Relaxed structures: TaWS4

One point defect at a time was put into TaWS4: S vacancy (next to 2 Ta and 1 W); Ta-on-W antisite. The perfect cell has 24 atoms. Its lattice was held, and the atoms relaxed.

TaWS4 (Pmmn), relaxed in optB88-vdW (CP2K):
{"group": "Pmmn", "origin": 2, "cell": {"a": 3.272, "b": 12.35, "c": 5.679}, "sites": [["S", "4e", 0.25, 0.1244, 0.5802], ["S", "4e", 0.25, 0.6225, 0.9121], ["Ta", "2a", 0.25, 0.25, 0.9212], ["W", "2b", 0.25, 0.75, 0.5848]]}

A neutral S vacancy (next to 2 Ta and 1 W) in TaWS4 (Pmmn), 24-atom cell, relaxed in r2SCAN+D3(BJ) (our DFT code):
23
Lattice="-6.4944 0 0 3.2472 0 5.6421 0 12.2146 0" pbc="T T T"
Ta -4.77 6.082 0.397
Ta -1.725 6.082 0.397
S -4.87 1.571 0.489
S -1.625 1.571 0.489
S -4.871 10.664 0.489
S -1.623 10.664 0.489
W -4.871 0.007 2.331
W -1.624 0.007 2.331
S -4.9 4.576 2.398
S -1.594 4.576 2.398
S -4.911 7.605 2.359
S -1.583 7.605 2.359
S -3.247 1.541 3.264
S 0 1.539 3.263
W -3.247 6.1 3.281
S -3.247 10.692 3.266
S 0 10.693 3.265
W 0 6.084 3.414
S -3.247 4.562 5.147
Ta -3.247 0.009 5.191
Ta 0 0.008 5.194
S -3.247 7.618 5.188
S 0 7.75 5.159

A neutral S vacancy (next to 2 Ta and 1 W) in TaWS4 (Pmmn), 24-atom cell, relaxed in rVV10 (our DFT code):
23
Lattice="-6.5861 0 0 3.2931 0 5.7171 0 12.3205 0" pbc="T T T"
Ta -4.837 6.132 0.404
Ta -1.749 6.132 0.404
S -4.939 1.595 0.495
S -1.647 1.595 0.495
S -4.94 10.748 0.494
S -1.647 10.748 0.494
W -4.94 0.008 2.365
W -1.647 0.008 2.365
S -4.969 4.603 2.429
S -1.617 4.603 2.429
S -4.978 7.68 2.391
S -1.608 7.68 2.391
S -3.293 1.568 3.307
S 0 1.567 3.306
W -3.293 6.15 3.327
S -3.293 10.772 3.31
S 0 10.774 3.308
W 0 6.135 3.457
S -3.293 4.591 5.219
S 0 7.828 5.23
Ta -3.293 0.011 5.256
Ta 0 0.011 5.258
S -3.293 7.691 5.26

A neutral S vacancy (next to 2 Ta and 1 W) in TaWS4 (Pmmn), 24-atom cell, relaxed in optB88-vdW (CP2K):
23
Lattice="-6.5442 0 0 3.2721 0 5.6792 0 12.3499 0" pbc="T T T"
Ta -4.812 6.152 0.406
Ta -1.732 6.152 0.406
S -4.907 1.584 0.491
S -1.637 1.584 0.491
S -4.908 10.785 0.49
S -1.636 10.785 0.49
W -4.908 0.006 2.351
W -1.636 0.006 2.351
S -4.935 4.626 2.411
S -1.61 4.626 2.411
S -4.945 7.694 2.374
S -1.599 7.694 2.374
S -3.272 1.56 3.286
S 0 1.558 3.286
W -3.272 6.169 3.305
S -3.272 10.806 3.288
S 0 10.808 3.288
W 0 6.153 3.427
Ta -3.272 0.008 5.22
Ta 0 0.009 5.221
S -3.272 4.615 5.185
S -3.272 7.705 5.224
S 0 7.83 5.196

A neutral Ta-on-W antisite in TaWS4 (Pmmn), 24-atom cell, relaxed in r2SCAN+D3(BJ) (our DFT code):
{"group": "Amm2", "cell": {"a": 12.215, "b": 6.494, "c": 11.284}, "sites": [["S", "4c", 0.1267, 0, 0.7933], ["S", "4c", 0.131, 0, 0.292], ["S", "4c", 0.3747, 0, 0.9602], ["S", "4c", 0.3747, 0, 0.4603], ["S", "8f", 0.1263, 0.2478, 0.0413], ["S", "8f", 0.3723, 0.2499, 0.7061], ["Ta", "2a", 0, 0, 0.4546], ["Ta", "2b", 0.5, 0, 0.2891], ["Ta", "2b", 0.5, 0, 0.7893], ["Ta", "4d", 0, 0.2448, 0.2108], ["W", "2a", 0, 0, 0.958], ["W", "4e", 0.5, 0.25, 0.543]]}

A neutral Ta-on-W antisite in TaWS4 (Pmmn), 24-atom cell, relaxed in rVV10 (our DFT code):
{"group": "Amm2", "cell": {"a": 12.321, "b": 6.586, "c": 11.434}, "sites": [["S", "4c", 0.1276, 0, 0.7934], ["S", "4c", 0.1311, 0, 0.2919], ["S", "4c", 0.3736, 0, 0.9602], ["S", "4c", 0.3737, 0, 0.4603], ["S", "8f", 0.1275, 0.2477, 0.0411], ["S", "8f", 0.3715, 0.2499, 0.7062], ["Ta", "2a", 0, 0, 0.4557], ["Ta", "2b", 0.5, 0, 0.2896], ["Ta", "2b", 0.5, 0, 0.7897], ["Ta", "4d", 0, 0.2461, 0.21], ["W", "2a", 0, 0, 0.9583], ["W", "4e", 0.5, 0.25, 0.5428]]}

A neutral Ta-on-W antisite in TaWS4 (Pmmn), 24-atom cell, relaxed in optB88-vdW (CP2K):
{"group": "Amm2", "cell": {"a": 12.35, "b": 6.544, "c": 11.358}, "sites": [["S", "4c", 0.1269, 0, 0.7935], ["S", "4c", 0.1298, 0, 0.292], ["S", "4c", 0.3744, 0, 0.96], ["S", "4c", 0.3745, 0, 0.4601], ["S", "8f", 0.1266, 0.2477, 0.0413], ["S", "8f", 0.3726, 0.2499, 0.7062], ["Ta", "2a", 0, 0, 0.4561], ["Ta", "2b", 0.5, 0, 0.2896], ["Ta", "2b", 0.5, 0, 0.7896], ["Ta", "4d", 0, 0.2467, 0.2102], ["W", "2a", 0, 0, 0.9582], ["W", "4e", 0.5, 0.2499, 0.5425]]}
